Relaxed structures: C2H3AgClN

Hydrostatic pressure was applied to C2H3AgClN. The atoms and the lattice relaxed at each pressure.

C2H3AgClN (P21/m), relaxed in r2SCAN+D3(BJ) (our DFT code) (doubtful):
{"group": "P2_1/m", "cell": {"a": 3.761, "b": 6.225, "c": 9.082, "beta": 96.66}, "sites": [["Ag", "2e", 0.2456, 0.75, 0.1], ["C", "2e", 0.3904, 0.75, 0.8914], ["C", "2e", 0.4136, 0.25, 0.3702], ["Cl", "2e", 0.1179, 0.25, 0.701], ["H", "2e", 0.3525, 0.75, 0.5469], ["H", "4f", 0.2542, 0.1061, 0.3823], ["N", "2e", 0.476, 0.75, 0.7731]]}

C2H3AgClN (P21/m), relaxed in HSE06+D3(BJ) (our DFT code):
{"group": "P2_1/m", "cell": {"a": 3.862, "b": 6.35, "c": 9.004, "beta": 97.98}, "sites": [["Ag", "2e", 0.2605, 0.75, 0.102], ["C", "2e", 0.3993, 0.75, 0.8902], ["C", "2e", 0.4068, 0.25, 0.3702], ["Cl", "2e", 0.0994, 0.25, 0.7032], ["H", "2e", 0.365, 0.75, 0.5438], ["H", "4f", 0.251, 0.1091, 0.3808], ["N", "2e", 0.4846, 0.75, 0.7728]]}

C2H3AgClN (P21/m), relaxed in PBEsol+D3 (SIESTA):
{"group": "P2_1/m", "cell": {"a": 3.635, "b": 5.94, "c": 8.983, "beta": 98.05}, "sites": [["Ag", "2e", 0.2247, 0.75, 0.0981], ["C", "2e", 0.3755, 0.75, 0.8917], ["C", "2e", 0.4076, 0.25, 0.3723], ["Cl", "2e", 0.119, 0.25, 0.6948], ["H", "2e", 0.347, 0.75, 0.5357], ["H", "4f", 0.235, 0.0936, 0.3805], ["N", "2e", 0.4685, 0.75, 0.7701]]}

C2H3AgClN (P21/m), at 1.5 GPa, relaxed in r2SCAN+D3(BJ) (our DFT code):
{"group": "P2_1/m", "cell": {"a": 3.661, "b": 5.959, "c": 8.989, "beta": 97.01}, "sites": [["Ag", "2e", 0.2166, 0.75, 0.0994], ["C", "2e", 0.3736, 0.75, 0.891], ["C", "2e", 0.4221, 0.25, 0.3718], ["Cl", "2e", 0.1352, 0.25, 0.695], ["H", "2e", 0.3371, 0.75, 0.5441], ["H", "4f", 0.2585, 0.0997, 0.3836], ["N", "2e", 0.4647, 0.75, 0.7724]]}

C2H3AgClN (P21/m), at 1.5 GPa, relaxed in rVV10 (our DFT code):
{"group": "P2_1/m", "cell": {"a": 3.737, "b": 5.993, "c": 8.998, "beta": 97.6}, "sites": [["Ag", "2e", 0.1985, 0.75, 0.0922], ["C", "2e", 0.3747, 0.75, 0.8869], ["C", "2e", 0.4139, 0.25, 0.375], ["Cl", "2e", 0.1226, 0.25, 0.6954], ["H", "2e", 0.3511, 0.75, 0.5378], ["H", "4f", 0.2511, 0.0994, 0.3848], ["N", "2e", 0.4678, 0.75, 0.7685]]}

C2H3AgClN (P21/m), at 1.5 GPa, relaxed in HSE06+D3(BJ) (our DFT code):
{"group": "P2_1/m", "cell": {"a": 3.72, "b": 6.02, "c": 8.941, "beta": 97.64}, "sites": [["Ag", "2e", 0.2334, 0.75, 0.1021], ["C", "2e", 0.38, 0.75, 0.8899], ["C", "2e", 0.4185, 0.25, 0.3723], ["Cl", "2e", 0.1223, 0.25, 0.6959], ["H", "2e", 0.3442, 0.75, 0.5422], ["H", "4f", 0.2571, 0.1015, 0.3834], ["N", "2e", 0.4701, 0.75, 0.7718]]}

C2H3AgClN (P21/m), at 1.5 GPa, relaxed in PBEsol+D3 (SIESTA):
{"group": "P2_1/m", "cell": {"a": 3.551, "b": 5.774, "c": 8.933, "beta": 97.98}, "sites": [["Ag", "2e", 0.2112, 0.75, 0.0988], ["C", "2e", 0.3673, 0.75, 0.8918], ["C", "2e", 0.414, 0.25, 0.374], ["Cl", "2e", 0.1307, 0.25, 0.6903], ["H", "2e", 0.3336, 0.75, 0.5343], ["H", "4f", 0.2378, 0.0891, 0.3827], ["N", "2e", 0.4618, 0.75, 0.7693]]}

C2H3AgClN (P21/m), at 3 GPa, relaxed in r2SCAN+D3(BJ) (our DFT code):
{"group": "P2_1/m", "cell": {"a": 3.561, "b": 5.818, "c": 8.958, "beta": 96.96}, "sites": [["Ag", "2e", 0.2081, 0.75, 0.0976], ["C", "2e", 0.3711, 0.75, 0.8892], ["C", "2e", 0.4199, 0.25, 0.3743], ["Cl", "2e", 0.1398, 0.25, 0.6926], ["H", "2e", 0.3326, 0.75, 0.5417], ["H", "4f", 0.2522, 0.096, 0.3862], ["N", "2e", 0.4648, 0.75, 0.7703]]}

C2H3AgClN (P21/m), at 3 GPa, relaxed in rVV10 (our DFT code):
{"group": "P2_1/m", "cell": {"a": 3.632, "b": 5.85, "c": 8.976, "beta": 97.46}, "sites": [["Ag", "2e", 0.1898, 0.75, 0.0922], ["C", "2e", 0.3703, 0.75, 0.8866], ["C", "2e", 0.4155, 0.25, 0.3763], ["Cl", "2e", 0.1312, 0.25, 0.6922], ["H", "2e", 0.3422, 0.75, 0.537], ["H", "4f", 0.2486, 0.0958, 0.3865], ["N", "2e", 0.4648, 0.75, 0.7677]]}

C2H3AgClN (P21/m), at 3 GPa, relaxed in HSE06+D3(BJ) (our DFT code):
{"group": "P2_1/m", "cell": {"a": 3.601, "b": 5.853, "c": 8.918, "beta": 97.4}, "sites": [["Ag", "2e", 0.2233, 0.75, 0.1008], ["C", "2e", 0.3748, 0.75, 0.8887], ["C", "2e", 0.4186, 0.25, 0.3743], ["Cl", "2e", 0.1302, 0.25, 0.6924], ["H", "2e", 0.3363, 0.75, 0.5406], ["H", "4f", 0.2525, 0.0971, 0.3858], ["N", "2e", 0.4678, 0.75, 0.7702]]}

C2H3AgClN (P21/m), at 3 GPa, relaxed in PBEsol+D3 (SIESTA):
{"group": "P2_1/m", "cell": {"a": 3.474, "b": 5.666, "c": 8.907, "beta": 97.81}, "sites": [["Ag", "2e", 0.2052, 0.75, 0.0979], ["C", "2e", 0.3662, 0.75, 0.8906], ["C", "2e", 0.4129, 0.25, 0.3763], ["Cl", "2e", 0.1358, 0.25, 0.6884], ["H", "2e", 0.3286, 0.75, 0.5325], ["H", "4f", 0.2334, 0.086, 0.3853], ["N", "2e", 0.4622, 0.75, 0.7676]]}

C2H3AgClN (P21/m), at 4.5 GPa, relaxed in r2SCAN+D3(BJ) (our DFT code):
{"group": "P2_1/m", "cell": {"a": 3.501, "b": 5.705, "c": 8.91, "beta": 97.14}, "sites": [["Ag", "2e", 0.197, 0.75, 0.0968], ["C", "2e", 0.3674, 0.75, 0.8888], ["C", "2e", 0.4194, 0.25, 0.3754], ["Cl", "2e", 0.1457, 0.25, 0.6903], ["H", "2e", 0.3288, 0.75, 0.5399], ["H", "4f", 0.2489, 0.0931, 0.3871], ["N", "2e", 0.4636, 0.75, 0.7695]]}

C2H3AgClN (P21/m), at 4.5 GPa, relaxed in rVV10 (our DFT code):
{"group": "P2_1/m", "cell": {"a": 3.563, "b": 5.742, "c": 8.941, "beta": 97.5}, "sites": [["Ag", "2e", 0.1822, 0.75, 0.092], ["C", "2e", 0.3676, 0.75, 0.8863], ["C", "2e", 0.4148, 0.25, 0.3773], ["Cl", "2e", 0.138, 0.25, 0.6902], ["H", "2e", 0.3382, 0.75, 0.5357], ["H", "4f", 0.2449, 0.093, 0.3875], ["N", "2e", 0.4639, 0.75, 0.767]]}

C2H3AgClN (P21/m), at 4.5 GPa, relaxed in HSE06+D3(BJ) (our DFT code):
{"group": "P2_1/m", "cell": {"a": 3.526, "b": 5.724, "c": 8.884, "beta": 97.36}, "sites": [["Ag", "2e", 0.2122, 0.75, 0.1], ["C", "2e", 0.3702, 0.75, 0.8882], ["C", "2e", 0.4195, 0.25, 0.3756], ["Cl", "2e", 0.1376, 0.25, 0.6899], ["H", "2e", 0.3299, 0.75, 0.5394], ["H", "4f", 0.2502, 0.0937, 0.3872], ["N", "2e", 0.4655, 0.75, 0.7694]]}

C2H3AgClN (P21/m), at 4.5 GPa, relaxed in PBEsol+D3 (SIESTA):
{"group": "P2_1/m", "cell": {"a": 3.419, "b": 5.572, "c": 8.877, "beta": 97.8}, "sites": [["Ag", "2e", 0.1963, 0.75, 0.0972], ["C", "2e", 0.3658, 0.75, 0.8905], ["C", "2e", 0.413, 0.25, 0.3775], ["Cl", "2e", 0.1414, 0.25, 0.6866], ["H", "2e", 0.3236, 0.75, 0.5315], ["H", "4f", 0.2309, 0.0833, 0.3866], ["N", "2e", 0.4618, 0.75, 0.7669]]}

C2H3AgClN (P21/m), at 6 GPa, relaxed in r2SCAN+D3(BJ) (our DFT code):
{"group": "P2_1/m", "cell": {"a": 3.447, "b": 5.617, "c": 8.879, "beta": 97.21}, "sites": [["Ag", "2e", 0.1905, 0.75, 0.096], ["C", "2e", 0.3666, 0.75, 0.8883], ["C", "2e", 0.4188, 0.25, 0.3767], ["Cl", "2e", 0.1497, 0.25, 0.6887], ["H", "2e", 0.325, 0.75, 0.5384], ["H", "4f", 0.246, 0.0907, 0.3885], ["N", "2e", 0.4638, 0.75, 0.7686]]}

C2H3AgClN (P21/m), at 6 GPa, relaxed in rVV10 (our DFT code):
{"group": "P2_1/m", "cell": {"a": 3.502, "b": 5.653, "c": 8.921, "beta": 97.47}, "sites": [["Ag", "2e", 0.1769, 0.75, 0.092], ["C", "2e", 0.3665, 0.75, 0.8863], ["C", "2e", 0.416, 0.25, 0.3782], ["Cl", "2e", 0.1425, 0.25, 0.6882], ["H", "2e", 0.3321, 0.75, 0.5351], ["H", "4f", 0.2437, 0.0905, 0.3887], ["N", "2e", 0.4632, 0.75, 0.7665]]}

C2H3AgClN (P21/m), at 6 GPa, relaxed in HSE06+D3(BJ) (our DFT code):
{"group": "P2_1/m", "cell": {"a": 3.464, "b": 5.625, "c": 8.855, "beta": 97.36}, "sites": [["Ag", "2e", 0.2034, 0.75, 0.0992], ["C", "2e", 0.3675, 0.75, 0.8878], ["C", "2e", 0.4197, 0.25, 0.3767], ["Cl", "2e", 0.1434, 0.25, 0.6879], ["H", "2e", 0.3249, 0.75, 0.5383], ["H", "4f", 0.2478, 0.091, 0.3884], ["N", "2e", 0.4645, 0.75, 0.7687]]}

C2H3AgClN (P21/m), at 6 GPa, relaxed in PBEsol+D3 (SIESTA):
{"group": "P2_1/m", "cell": {"a": 3.373, "b": 5.495, "c": 8.847, "beta": 97.86}, "sites": [["Ag", "2e", 0.1864, 0.75, 0.0958], ["C", "2e", 0.3664, 0.75, 0.89], ["C", "2e", 0.4124, 0.25, 0.3789], ["Cl", "2e", 0.1463, 0.25, 0.6855], ["H", "2e", 0.32, 0.75, 0.53], ["H", "4f", 0.2281, 0.081, 0.3881], ["N", "2e", 0.4623, 0.75, 0.7659]]}
